Trigonal YAlAs2 from first principles

YAlAs2 was built from YAlN2 (P3m1; itself made from GaAlN2 by substitution) by replacing N by As.

Method
The geometry is from r2SCAN (VASP, 520 eV cutoff) under symmetry constraints. Single-point runs followed with G0W0@PBE (VASP). Values from PBEsol (VASP) and the machine-learned potential MACE-MPA-0 follow a separate relaxation.

Computing times, on virtual CPUs of a shared Intel Xeon server
Method | k-points | One run
r2SCAN (VASP) | 8×8×5 | not given
r2SCAN (GPAW) | 8×8×5 | 3 min on 2 CPUs
PBEsol (VASP) | 8×8×5 | not given
rSCAN (GPAW) | 8×8×5 | 2.8 min on 2 CPUs
HSE06@PBE (GPAW) | 5×5×3 | 1.7 min on 2 CPUs
G0W0@PBE (VASP) | 4×4×2 | not given
MACE-MPA-0 | n/a | under 1 s on 1 CPU
One run is the wall time to compute the 4-atom cell from scratch, at fixed geometry with those k-points, plus any analysis of its bands, orbitals and charges, which differs between methods.

The G0W0@PBE k-mesh misses a band edge, which was reached by a step of 0.08 eV along the r2SCAN bands.

Structure
The crystal is trigonal (P3m1). Its primitive cell in fractional coordinates:
a, b, c = 4.252, 4.252, 7.201 Å; α, β, γ = 90°, 90°, 120°
As 0.6667 0.3333 0.0968
As 0 0 0.6532
Al 0 0 0.9924
Y 0.6667 0.3333 0.494

Y has 4 As at 2.71 to 2.86 Å; Al has 4 As at 2.44 to 2.57 Å.

Properties
Property | Method and value
Band gap (eV) | r2SCAN gives 1.31, G0W0@PBE gives 1.55, PBEsol gives 0.86
Formation energy (eV/atom) | r2SCAN gives −0.822, PBEsol gives −0.578, MACE-MPA-0 gives −0.628
Volume per atom (Å³) | r2SCAN gives 28.18, PBEsol gives 27.76, MACE-MPA-0 gives 28.53
Mean static permittivity | PBEsol gives 13.1
Harmonic-mean electron mass (m_e) | r2SCAN gives 0.139, PBEsol gives 0.119
Harmonic-mean hole mass (m_e) | r2SCAN gives 1.24, PBEsol gives 1.20
Long-wavelength refractive index | PBEsol gives 3.14

In r2SCAN the gap is indirect; the valence edge is mainly As p; the conduction edge is mainly As s and Al s. Local-orbital vdW-DF2 in the program SIESTA disagrees on the harmonic-mean hole mass, giving 1.80 m_e.

Stability
At 0 K, PBEsol finds it unstable against strain.